Relaxed structures: HfSn2S6

In a sheet of HfSn2S6, a fraction x of the Sn atoms was replaced by Mo. Every composition used one cell of 9 atoms with 2 of these sites, and the atoms and the in-plane lattice relaxed.

A sheet of HfSn2S6, relaxed in PBEsol (VASP):
9
Lattice="6.3083 0 0 -3.1542 5.4631 0 0 0 15.9463" pbc="T T F"
S 4.203 0.005 6.507
S 1.057 1.821 6.507
S 4.203 3.637 6.507
Sn 0 0 7.973
Hf 3.154 1.821 7.973
Sn 0 3.642 7.973
S 2.106 0.005 9.439
S 5.251 1.821 9.439
S 2.106 3.637 9.439

A sheet of HfSn2S6, relaxed in AM05 (SIESTA):
9
Lattice="6.3451 0 0 -3.1725 5.495 0 0 0 15.9463" pbc="T T F"
S 4.221 0.016 6.496
S 1.076 1.832 6.496
S 4.221 3.648 6.496
Sn 0 0 7.973
Hf 3.173 1.832 7.973
Sn 0 3.663 7.973
S 2.124 0.016 9.45
S 5.269 1.832 9.45
S 2.124 3.648 9.45

A sheet of HfSnMoS6, relaxed in PBEsol (VASP):
9
Lattice="6.231 0 0 -3.1155 5.3962 0 0 0 15.9389" pbc="T T F"
S 4.274 0.045 6.555
S 1.018 1.673 6.555
S 4.055 3.679 6.555
Mo 0 0 7.969
Hf 3.116 1.799 7.969
Sn 0 3.597 7.969
S 1.957 0.045 9.384
S 5.213 1.673 9.384
S 2.176 3.679 9.384

A sheet of HfSnMoS6, relaxed in r2SCAN (GPAW):
9
Lattice="6.2994 0 0 -3.1497 5.4555 0 0 0 15.9389" pbc="T T F"
S 4.314 0.036 6.562
S 1.024 1.702 6.562
S 4.111 3.718 6.562
Mo 0 0 7.969
Hf 3.15 1.818 7.969
Sn 0 3.637 7.969
S 1.986 0.036 9.377
S 5.275 1.702 9.377
S 2.188 3.718 9.377

A sheet of HfSnMoS6, relaxed in AM05 (SIESTA):
9
Lattice="6.2586 0 0 -3.1293 5.4201 0 0 0 15.9389" pbc="T T F"
S 4.3 0.063 6.546
S 1.034 1.665 6.546
S 4.055 3.692 6.546
Mo 0 0 7.969
Hf 3.129 1.807 7.969
Sn 0 3.613 7.969
S 1.959 0.063 9.392
S 5.225 1.665 9.392
S 2.204 3.692 9.392

A sheet of HfMo2S6, unstable to distortion according to a learned potential, relaxed in PBEsol (VASP):
9
Lattice="5.6731 0 0 -2.8365 4.913 0 0 0 15.9237" pbc="T T F"
S 0.899 1.638 6.413
S -1.868 3.315 6.413
S 0.969 4.873 6.413
Mo 0 0 7.962
Hf 2.837 1.638 7.962
Mo 0 3.275 7.962
S -0.899 1.638 9.51
S 1.868 3.315 9.51
S -0.969 4.873 9.51

A sheet of HfMo2S6, unstable to distortion according to a learned potential, relaxed in r2SCAN (GPAW):
9
Lattice="5.8197 0 0 -2.9098 5.04 0 0 0 15.9237" pbc="T T F"
S 0.924 1.68 6.444
S -1.917 3.4 6.444
S 0.993 5 6.444
Mo 0 0 7.962
Hf 2.91 1.68 7.962
Mo 0 3.36 7.962
S -0.924 1.68 9.479
S 1.917 3.4 9.479
S -0.993 5 9.479

A sheet of HfMo2S6, unstable to distortion according to a learned potential, relaxed in AM05 (SIESTA):
9
Lattice="5.6991 0 0 -2.8495 4.9355 0 0 0 15.9237" pbc="T T F"
S 0.906 1.645 6.417
S -1.878 3.329 6.417
S 0.972 4.897 6.417
Mo 0 0 7.962
Hf 2.85 1.645 7.962
Mo 0 3.29 7.962
S -0.906 1.645 9.507
S 1.878 3.329 9.507
S -0.972 4.897 9.507
